Relaxed structures: TiTa2NbC4

The amount of B in TiTa2NbC4 was varied, by putting it in place of one C atom (next to 1 Nb, 4 Ta and 1 Ti) in cells of 32, 16 and 8 atoms. In each cell the atoms and the lattice relaxed.

TiTa2NbC4 (Cmmm), relaxed in r2SCAN (VASP):
{"group": "Cmmm", "cell": {"a": 6.286, "b": 8.87, "c": 3.14}, "sites": [["C", "4g", 0.2456, 0, 0], ["C", "4j", 0, 0.2474, 0.5], ["Nb", "2c", 0, 0.5, 0.5], ["Ta", "4e", 0.25, 0.25, 0], ["Ti", "2d", 0, 0, 0.5]]}

TiTa2NbC4 (Cmmm), relaxed in PBEsol (VASP):
{"group": "Cmmm", "cell": {"a": 6.244, "b": 8.813, "c": 3.119}, "sites": [["C", "4g", 0.2453, 0, 0], ["C", "4j", 0, 0.2473, 0.5], ["Nb", "2c", 0, 0.5, 0.5], ["Ta", "4e", 0.25, 0.25, 0], ["Ti", "2d", 0, 0, 0.5]]}

B substituting for C (next to 1 Nb, 4 Ta and 1 Ti) in TiTa2NbC4 (Cmmm), 6.25% B, relaxed in r2SCAN (VASP):
{"group": "Imm2", "cell": {"a": 6.292, "b": 12.577, "c": 8.896}, "sites": [["B", "2b", 0, 0.5, 0.2474], ["C", "2a", 0, 0, 0.2476], ["C", "2a", 0, 0, 0.7526], ["C", "2b", 0, 0.5, 0.7521], ["C", "4d", 0, 0.2495, 0.2477], ["C", "4d", 0, 0.251, 0.7525], ["C", "8e", 0.2455, 0.1253, 0.0005], ["C", "8e", 0.2463, 0.3747, 0.9995], ["Nb", "2a", 0, 0, 0.5008], ["Nb", "2b", 0, 0.5, 0.4993], ["Nb", "4d", 0, 0.2498, 0.5001], ["Ta", "8e", 0.2482, 0.1258, 0.7501], ["Ta", "8e", 0.2492, 0.1246, 0.2503], ["Ti", "2a", 0, 0, 0.9993], ["Ti", "2b", 0, 0.5, 0.9985], ["Ti", "4d", 0, 0.25, 0.0002]]}

B substituting for C (next to 1 Nb, 4 Ta and 1 Ti) in TiTa2NbC4 (Cmmm), 6.25% B, relaxed in PBEsol (VASP):
{"group": "Imm2", "cell": {"a": 6.251, "b": 12.498, "c": 8.838}, "sites": [["B", "2b", 0, 0.5, 0.2472], ["C", "2a", 0, 0, 0.2475], ["C", "2a", 0, 0, 0.7527], ["C", "2b", 0, 0.5, 0.7522], ["C", "4d", 0, 0.2497, 0.2475], ["C", "4d", 0, 0.251, 0.7526], ["C", "8e", 0.2453, 0.1252, 0.0004], ["C", "8e", 0.246, 0.3749, 0.9997], ["Nb", "2a", 0, 0, 0.5009], ["Nb", "2b", 0, 0.5, 0.5005], ["Nb", "4d", 0, 0.2499, 0.4998], ["Ta", "8e", 0.2475, 0.1262, 0.75], ["Ta", "8e", 0.2491, 0.1247, 0.2503], ["Ti", "2a", 0, 0, 0.9992], ["Ti", "2b", 0, 0.5, 0.9975], ["Ti", "4d", 0, 0.25, 0.0005]]}

B substituting for C (next to 1 Nb, 4 Ta and 1 Ti) in TiTa2NbC4 (Cmmm), 12.5% B, relaxed in r2SCAN (VASP):
16
Lattice="3.1531 -4.4499 3.1534 3.1531 4.4499 3.1534 -3.1531 -4.4499 3.1534" pbc="T T T"
C 0 -2.207 1.577
Ti 0 -0.001 1.577
Ta 1.584 -2.228 3.146
C -1.6 -4.45 3.153
C 1.6 -4.45 3.153
C 1.553 0 3.154
Nb 0 -4.451 4.73
B 0 -2.203 4.73
C 3.153 -2.246 4.73
Nb 3.153 0 4.73
Ta 1.569 -6.678 6.299
C 1.6 -4.45 6.307
Ta 1.584 -2.228 6.314
Ta 4.722 -2.228 6.314
Ti 3.153 -4.435 7.883
C 3.153 -2.246 7.883

B substituting for C (next to 1 Nb, 4 Ta and 1 Ti) in TiTa2NbC4 (Cmmm), 12.5% B, relaxed in PBEsol (VASP):
16
Lattice="3.1319 -4.4214 3.133 3.1319 4.4214 3.133 -3.1319 -4.4214 3.133" pbc="T T T"
C 0 -2.192 1.567
Ti 0 0 1.567
C -1.591 -4.422 3.133
C 1.591 -4.422 3.133
Ta 1.577 -2.213 3.122
C 1.541 0 3.133
Nb 0 -4.427 4.7
B 0 -2.186 4.7
C 3.132 -2.233 4.7
Nb 3.132 -0.001 4.7
Ta 1.555 -6.635 6.255
C 1.591 -4.422 6.266
Ta 1.577 -2.213 6.277
Ta 4.687 -2.213 6.277
Ti 3.132 -4.402 7.833
C 3.132 -2.233 7.833

B substituting for C (next to 1 Nb, 4 Ta and 1 Ti) in TiTa2NbC4 (Cmmm), 25% B, relaxed in r2SCAN (VASP):
8
Lattice="0 0 3.1666 3.169 -4.4593 0 3.169 4.4593 0" pbc="T T T"
Ta 1.604 -2.236 0
Ta 4.734 -2.236 0
C 1.565 0 0
C 4.773 0 0
Ti 3.169 -4.446 1.583
C 3.169 -2.251 1.583
Nb 3.169 0.001 1.583
B 3.169 2.249 1.583

B substituting for C (next to 1 Nb, 4 Ta and 1 Ti) in TiTa2NbC4 (Cmmm), 25% B, relaxed in PBEsol (VASP):
8
Lattice="0 0 3.1461 3.1476 -4.4308 0 3.1476 4.4308 0" pbc="T T T"
Ta 1.598 -2.221 0
Ta 4.697 -2.221 0
C 1.553 -0.001 0
C 4.742 -0.001 0
Ti 3.148 -4.413 1.573
C 3.148 -2.238 1.573
Nb 3.148 -0.005 1.573
B 3.148 2.237 1.573
